Computed properties of Zn3Bi2S2Cl8 (C2/m)

This crystal was derived from Hg3Bi2S2Cl8 (C2/m) by replacing Hg by Zn.

The geometry is from PBE+D3(BJ) (GPAW, 550 eV cutoff) under symmetry constraints. Single-point runs followed with the hybrid HSE06@PBE (GPAW). Values from the machine-learned potential PET-OMAD-S+D3(BJ) follow a separate relaxation.

Computing times, on virtual CPUs of a shared server
Method | k-points | One run
PBE+D3(BJ) (GPAW) | 4×4×3 | 8.7 min on 8 CPUs
r2SCAN+rVV10 (VASP) | 4×4×3 | not given
HSE06@PBE (GPAW) | 3×3×2 | 10 min on 4 CPUs
PET-OMAD-S+D3(BJ) | n/a | under 1 s on 1 CPU
One run is the wall time to compute the 15-atom cell from scratch, at fixed geometry with those k-points, plus any analysis of its bands, orbitals and charges, which differs between methods.

A machine-learned potential finds that this structure, once disturbed, distorts and gains at least 7 meV per atom. The HSE06@PBE k-mesh misses a band edge, which was reached by a step of 0.21 eV along the PBE+D3(BJ) bands. Spin-orbit coupling is left out of the properties listed below, though the crystal holds Bi. The formation energy's elemental references include the S8 molecule.

data_Zn3Bi2S2Cl8
_symmetry_space_group_name_H-M 'C2/m'
_symmetry_Int_Tables_number 12
_cell_length_a 12.399
_cell_length_b 7.219
_cell_length_c 8.992
_cell_angle_alpha 90
_cell_angle_beta 117.87
_cell_angle_gamma 90
loop_
_atom_site_label
_atom_site_fract_x
_atom_site_fract_y
_atom_site_fract_z
S1 0.3753 0 0.1168
Cl1 0 0.2555 0.5
Cl2 0.1885 0.2697 0.2688
Cl3 0.0704 0 0.8644
Zn1 0.25 0.25 0
Zn2 0 0.5 0
Bi1 0.1307 0 0.4313

Property | PBE+D3(BJ) | HSE06@PBE | PET-OMAD-S+D3(BJ)
Band gap (eV) | 2.67 | 3.68 | n/a
Formation energy (eV/atom) | −0.983 | n/a | −0.973
Volume per atom (Å³) | 23.72 | n/a | 22.40
Bulk modulus (GPa) | n/a | n/a | 39

In PBE+D3(BJ) the gap is indirect; the valence edge is mainly S p and Cl p; the conduction edge is mainly Bi p.

At 0 K, local-orbital LDA in the program SIESTA finds it unstable, with imaginary vibration at the zone centre (down to 30i cm⁻¹).